Relaxed structures: CsBr

In CsBr, every Cs atom was replaced by K or Rb. Each began in the structure of CsBr, and the atoms and the lattice relaxed within its symmetry.

CsBr (Pm-3m), relaxed in PBE (SIESTA):
{"group": "Pm-3m", "cell": {"a": 4.356}, "sites": [["Br", "1b", 0.5, 0.5, 0.5], ["Cs", "1a", 0, 0, 0]]}

KBr (Pm-3m), relaxed in PBE+D3(BJ) (VASP):
{"group": "Pm-3m", "cell": {"a": 3.951}, "sites": [["Br", "1b", 0.5, 0.5, 0.5], ["K", "1a", 0, 0, 0]]}

RbBr (Pm-3m), relaxed in PBE+D3(BJ) (VASP):
{"group": "Pm-3m", "cell": {"a": 4.109}, "sites": [["Br", "1b", 0.5, 0.5, 0.5], ["Rb", "1a", 0, 0, 0]]}

RbBr (Pm-3m), relaxed in PBE (SIESTA):
{"group": "Pm-3m", "cell": {"a": 4.178}, "sites": [["Br", "1b", 0.5, 0.5, 0.5], ["Rb", "1a", 0, 0, 0]]}

RbBr (Pm-3m), held on the lattice of CsBr, relaxed in PBEsol (ABINIT):
{"group": "Pm-3m", "cell": {"a": 4.24}, "sites": [["Br", "1b", 0.5, 0.5, 0.5], ["Rb", "1a", 0, 0, 0]]}

RbBr (Pm-3m), held on the lattice of CsBr, relaxed in PBE+D3(BJ) (VASP):
{"group": "Pm-3m", "cell": {"a": 4.307}, "sites": [["Br", "1b", 0.5, 0.5, 0.5], ["Rb", "1a", 0, 0, 0]]}

RbBr (Pm-3m), held on the lattice of CsBr, relaxed in PBE (SIESTA):
{"group": "Pm-3m", "cell": {"a": 4.356}, "sites": [["Br", "1b", 0.5, 0.5, 0.5], ["Rb", "1a", 0, 0, 0]]}
